LiPbCoF6 (P321)

The starting structure is that of LiMnVF6 (P321), with Mn replaced by Co, and V replaced by Pb.

VASP relaxed the atoms and the lattice in PBE+U, with PBE PAW potentials (Li_sv, F, Co, Pb_d), a 520 eV cutoff, Gaussian smearing of 0.05 eV, U = 3.32 eV on Co d and 3×3×5 k-points along the computed cell's own vectors. r2SCAN was run once at that geometry, with no U, from the same starting spins. The spins are collinear and spin–orbit coupling is left out, so no moment has an orbital part. An atom's moment is the part within a sphere round it, so the atoms' moments needn't add up to the cell's. In a test, such moments on V to Ni lay typically 0.2 to 0.4 μB from measured ordered moments. In a test, a search of spin orders like the one below ended with antiparallel spins for three in four known antiferromagnets, and with parallel ones for seven in eight ferromagnets.

Computing times, on virtual CPUs of a shared Intel Xeon server
Method | k-points | Work | Runs | Total CPU time
PBE+U (VASP) | 3×3×5 | 1 cell of 27 atoms, relaxed | 52 | 43 h
r2SCAN (VASP) | 3×3×5 | 1 cell of 27 atoms, fixed geometry | 1 | 13 h
A total includes any relaxation, mostly from another method's geometry, and further runs for band edges, spin states, other properties or references, whose cells and meshes can differ.

The atoms moved far, or the cell changed much in shape, as it relaxed. So its bonds may not be those of the starting structure. The PBE+U formation energy is against the pure elements, each relaxed by the same method but with no U on Co. It includes the fitted corrections of Wang et al. (2021) that the Materials Project uses: −0.462 eV for each F and −1.638 eV for each Co. In a test on known compounds, such values lay typically 0.05 eV per atom from measured enthalpies, and over 0.18 in one case of ten. It doesn't show whether the crystal is stable against other compounds.

The crystal is trigonal (P321). Its 27-atom cell in extended XYZ format, in Å:
27
Lattice="9.1055 0 0 -4.5527 7.8856 0 0 0 5.3034" pbc="T T T"
Li 0 0 0
Li 0 5.257 5.247
Li 4.553 2.629 0.057
F 4.81 0.909 4.191
F 2.935 3.265 4.191
F 5.913 3.711 4.191
F 0.258 6.976 1.113
F 1.36 4.174 1.113
F -1.618 4.621 1.113
F -1.575 5.97 4.21
F 1.404 6.264 4.21
F 0.17 3.537 4.21
F 2.978 1.916 1.093
F 4.723 4.349 1.093
F 5.957 1.621 1.093
F 1.391 1.044 4.201
F 4.761 6.159 4.201
F 7.506 0.683 4.201
F -3.162 6.842 1.102
F 2.953 7.203 1.102
F 0.208 1.726 1.102
Co 1.52 2.632 0
Co -3.033 5.253 0
Co 6.066 0 0
Pb 3.037 5.261 2.652
Pb -1.516 2.625 2.652
Pb 3.031 0 2.652

Spin moments in μB, in the same order of atoms:
PBE+U: 0.00 0.00 0.00 −0.12 0.12 0.12 −0.12 0.12 0.12 0.09 −0.09 0.09 0.09 0.09 −0.09 0.10 0.10 −0.10 0.10 −0.10 0.10 3.26 3.26 −3.25 0.01 0.01 0.00
r2SCAN: 0.00 0.00 0.00 −0.13 0.13 0.13 −0.13 0.13 0.13 0.10 −0.09 0.10 0.10 0.10 −0.09 0.11 0.11 −0.11 0.11 −0.11 0.11 3.22 3.22 −3.22 0.01 0.01 0.00

Net spin moment of the 27-atom cell: PBE+U gives 4.00 μB, r2SCAN gives 4.00 μB
Formation energy: PBE+U gives −2.623 eV/atom
Volume: PBE+U gives 14.10 Å³ per atom

In PBE+U the state given has antiparallel spins that don't cancel, and a gap at the computed k-points. Its spins started with sizes of 4 μB on Co. The crystal was first relaxed from a start with parallel spins, and one other pattern of signs was then tried at that geometry. That lay 3 meV per atom of Co below the first state, so it was relaxed in its turn and is the one given. The first had parallel spins, with a net moment of 12.00 μB for this cell. So small a difference leaves the true order open. The same was done from low starting moments on Co, which ended 35 meV per atom higher, with no moment on Co. The relaxation kept the symmetry of the atoms and their starting spins. Any distortions of under 0.02 Å were then averaged out.